Crystal record: Li2HfZn2In (I4/mmm)

This crystal was derived from Mg2HfZn3 (P4/mmm) by replacing Mg by Li, then replacing 33.3% of the Zn by In in an ordered pattern.

Method
The geometry is from r2SCAN (500 eV cutoff) under symmetry constraints. Values from the hybrid HSE06, PBEsol and the machine-learned potential PET-OMAD-S follow a separate relaxation.

Computing times, on virtual CPUs of a shared AMD EPYC server
Method | k-points | One run
r2SCAN | 8×8×8 | 2.1 min on 1 CPU
PBEsol | 8×8×8 | 57 s on 1 CPU
r2SCAN+SOC | 8×8×8 | 1.9 min on 2 CPUs
HISS | 8×8×8 | 56 s on 16 CPUs
HSE06 | 8×8×8 | 51 s on 16 CPUs
PET-OMAD-S | n/a | under 1 s on 1 CPU
One run is the wall time to compute the 12-atom cell from scratch, at fixed geometry with those k-points, plus any analysis of its bands, orbitals and charges, which differs between methods.

HSE06 tends to make a metal's bands too wide and its moments too large, so a GGA is often nearer to measurement. The density of states is a broadened average over interpolated bands, and can be 20% or more from the value at the Fermi level itself.

Structure
data_Li2HfZn2In
_symmetry_space_group_name_H-M 'I4/mmm'
_symmetry_Int_Tables_number 139
_cell_length_a 4.389
_cell_length_b 4.389
_cell_length_c 20.823
_cell_angle_alpha 90
_cell_angle_beta 90
_cell_angle_gamma 90
loop_
_atom_site_label
_atom_site_fract_x
_atom_site_fract_y
_atom_site_fract_z
Li1 0 0.5 0.0724
Zn1 0 0 0.5
Zn2 0 0 0
In1 0 0 0.3512
Zn3 0 0 0.1579
Hf1 0 0.5 0.25

Properties
Property | r2SCAN | HSE06 | PBEsol | PET-OMAD-S
Formation energy (eV/atom) | −0.194 | −0.188 | −0.184 | −0.194
Volume per atom (Å³) | 16.71 | 17.11 | 16.30 | 16.32
Bulk modulus (GPa) | n/a | n/a | 56 | 54
Density of states within 0.4 eV of E_F (states/eV per atom) | 0.39 | 0.35 | 0.42 | n/a
Shear modulus (GPa) | n/a | n/a | 40 | 33
Debye temperature from elasticity (K) | n/a | n/a | 300 | 274

It has no band gap in r2SCAN. It has none in HISS or HSE06 either.

Stability
At 0 K, r2SCAN finds no imaginary vibration at the zone centre.